Relaxed structures: BaCuP

In BaCuP, every Cu atom was replaced by Pd or Au. Each began in the structure of BaCuP, and the atoms and the lattice relaxed within its symmetry.

BaCuP (P63/mmc), relaxed in vdW-DF3-opt2 (Quantum ESPRESSO):
{"group": "P6_3/mmc", "cell": {"a": 4.174, "c": 9.141}, "sites": [["Ba", "2a", 0, 0, 0], ["Cu", "2c", "1/3", "2/3", 0.25], ["P", "2d", "1/3", "2/3", 0.75]]}

BaCuP (P63/mmc), relaxed in HSE06 (our DFT code):
{"group": "P6_3/mmc", "cell": {"a": 4.242, "c": 9.069}, "sites": [["Ba", "2a", 0, 0, 0], ["Cu", "2c", "1/3", "2/3", 0.25], ["P", "2d", "1/3", "2/3", 0.75]]}

BaCuP (P63/mmc), relaxed in WC (SIESTA):
{"group": "P6_3/mmc", "cell": {"a": 4.161, "c": 9.052}, "sites": [["Ba", "2a", 0, 0, 0], ["Cu", "2c", "1/3", "2/3", 0.25], ["P", "2d", "1/3", "2/3", 0.75]]}

BaPdP (P63/mmc), relaxed in vdW-DF3-opt2 (Quantum ESPRESSO):
{"group": "P6_3/mmc", "cell": {"a": 4.212, "c": 9.435}, "sites": [["Ba", "2a", 0, 0, 0], ["P", "2d", "1/3", "2/3", 0.75], ["Pd", "2c", "1/3", "2/3", 0.25]]}

BaPdP (P63/mmc), relaxed in HSE06 (our DFT code):
{"group": "P6_3/mmc", "cell": {"a": 4.21, "c": 9.498}, "sites": [["Ba", "2a", 0, 0, 0], ["P", "2d", "1/3", "2/3", 0.75], ["Pd", "2c", "1/3", "2/3", 0.25]]}

BaPdP (P63/mmc), relaxed in WC (SIESTA):
{"group": "P6_3/mmc", "cell": {"a": 4.189, "c": 9.378}, "sites": [["Ba", "2a", 0, 0, 0], ["P", "2d", "1/3", "2/3", 0.75], ["Pd", "2c", "1/3", "2/3", 0.25]]}

BaAuP (P63/mmc), relaxed in vdW-DF3-opt2 (Quantum ESPRESSO):
{"group": "P6_3/mmc", "cell": {"a": 4.437, "c": 8.996}, "sites": [["Au", "2c", "1/3", "2/3", 0.25], ["Ba", "2a", 0, 0, 0], ["P", "2d", "1/3", "2/3", 0.75]]}

BaAuP (P63/mmc), relaxed in WC (SIESTA):
{"group": "P6_3/mmc", "cell": {"a": 4.4, "c": 8.964}, "sites": [["Au", "2c", "1/3", "2/3", 0.25], ["Ba", "2a", 0, 0, 0], ["P", "2d", "1/3", "2/3", 0.75]]}

BaPdP (P63/mmc), held on the lattice of BaCuP, relaxed in PBEsol (our DFT code):
{"group": "P6_3/mmc", "cell": {"a": 4.122, "c": 9.135}, "sites": [["Ba", "2a", 0, 0, 0], ["P", "2d", "1/3", "2/3", 0.75], ["Pd", "2c", "1/3", "2/3", 0.25]]}

BaPdP (P63/mmc), held on the lattice of BaCuP, relaxed in LDA (GPAW):
{"group": "P6_3/mmc", "cell": {"a": 4.078, "c": 9.141}, "sites": [["Ba", "2a", 0, 0, 0], ["P", "2d", "1/3", "2/3", 0.75], ["Pd", "2c", "1/3", "2/3", 0.25]]}

BaPdP (P63/mmc), held on the lattice of BaCuP, relaxed in vdW-DF3-opt2 (Quantum ESPRESSO):
{"group": "P6_3/mmc", "cell": {"a": 4.175, "c": 9.141}, "sites": [["Ba", "2a", 0, 0, 0], ["P", "2d", "1/3", "2/3", 0.75], ["Pd", "2c", "1/3", "2/3", 0.25]]}

BaPdP (P63/mmc), held on the lattice of BaCuP, relaxed in r2SCAN (our DFT code):
{"group": "P6_3/mmc", "cell": {"a": 4.192, "c": 9.201}, "sites": [["Ba", "2a", 0, 0, 0], ["P", "2d", "1/3", "2/3", 0.75], ["Pd", "2c", "1/3", "2/3", 0.25]]}

BaPdP (P63/mmc), held on the lattice of BaCuP, relaxed in HSE06 (our DFT code):
{"group": "P6_3/mmc", "cell": {"a": 4.242, "c": 9.069}, "sites": [["Ba", "2a", 0, 0, 0], ["P", "2d", "1/3", "2/3", 0.75], ["Pd", "2c", "1/3", "2/3", 0.25]]}

BaPdP (P63/mmc), held on the lattice of BaCuP, relaxed in WC (SIESTA):
{"group": "P6_3/mmc", "cell": {"a": 4.161, "c": 9.052}, "sites": [["Ba", "2a", 0, 0, 0], ["P", "2d", "1/3", "2/3", 0.75], ["Pd", "2c", "1/3", "2/3", 0.25]]}
